Relaxed structures: SnSi2CGe2

In SnSi2CGe2, every Sn atom was replaced by Nb or Pb. Each began in the structure of SnSi2CGe2, and the atoms and the lattice relaxed within its symmetry.

SnSi2CGe2 (P3m1), unstable to distortion according to a learned potential, relaxed in PBEsol (VASP):
{"group": "P3m1", "cell": {"a": 3.722, "c": 9.587}, "sites": [["C", "1a", 0, 0, 0.2435], ["Ge", "1b", "1/3", "2/3", 0.5387], ["Ge", "1c", "2/3", "1/3", 0.9522], ["Si", "1a", 0, 0, 0.0452], ["Si", "1b", "1/3", "2/3", 0.2898], ["Sn", "1c", "2/3", "1/3", 0.6806]]}

NbSi2CGe2 (P3m1), unstable to distortion according to a learned potential, relaxed in PBEsol (VASP):
{"group": "P3m1", "cell": {"a": 3.074, "c": 11.296}, "sites": [["C", "1a", 0, 0, 0.2465], ["Ge", "1b", "1/3", "2/3", 0.5137], ["Ge", "1c", "2/3", "1/3", 0.9192], ["Nb", "1c", "2/3", "1/3", 0.6914], ["Si", "1a", 0, 0, 0.0779], ["Si", "1b", "1/3", "2/3", 0.3013]]}

PbSi2CGe2 (P3m1), unstable to distortion according to a learned potential, relaxed in PBEsol (VASP):
{"group": "P3m1", "cell": {"a": 3.201, "c": 12.258}, "sites": [["C", "1a", 0, 0, 0.2374], ["Ge", "1b", "1/3", "2/3", 0.4875], ["Ge", "1c", "2/3", "1/3", 0.9546], ["Pb", "1c", "2/3", "1/3", 0.6995], ["Si", "1a", 0, 0, 0.0838], ["Si", "1b", "1/3", "2/3", 0.2872]]}

PbSi2CGe2 (P3m1), held on the lattice of SnSi2CGe2, relaxed in PBEsol (VASP):
{"group": "P3m1", "cell": {"a": 3.722, "c": 9.587}, "sites": [["C", "1a", 0, 0, 0.2442], ["Ge", "1b", "1/3", "2/3", 0.5297], ["Ge", "1c", "2/3", "1/3", 0.9598], ["Pb", "1c", "2/3", "1/3", 0.6845], ["Si", "1a", 0, 0, 0.0477], ["Si", "1b", "1/3", "2/3", 0.284]]}
